Relaxed structures: Tl2As2SnS6

In Tl2As2SnS6, every Tl atom was replaced by Na or K. Each began in the structure of Tl2As2SnS6, and the atoms and the lattice relaxed within its symmetry.

Tl2As2SnS6 (P-3), relaxed in PBEsol (VASP):
{"group": "P-3", "cell": {"a": 6.652, "c": 7.143}, "sites": [["As", "2d", "1/3", "2/3", 0.0671], ["S", "6g", 0.1062, 0.336, 0.2292], ["Sn", "1a", 0, 0, 0], ["Tl", "2d", "1/3", "2/3", 0.6086]]}

Tl2As2SnS6 (P-3), relaxed in PBE (CP2K):
{"group": "P-3", "cell": {"a": 6.792, "c": 7.503}, "sites": [["As", "2d", "1/3", "2/3", 0.0686], ["S", "6g", 0.1085, 0.3374, 0.2229], ["Sn", "1a", 0, 0, 0], ["Tl", "2d", "1/3", "2/3", 0.6189]]}
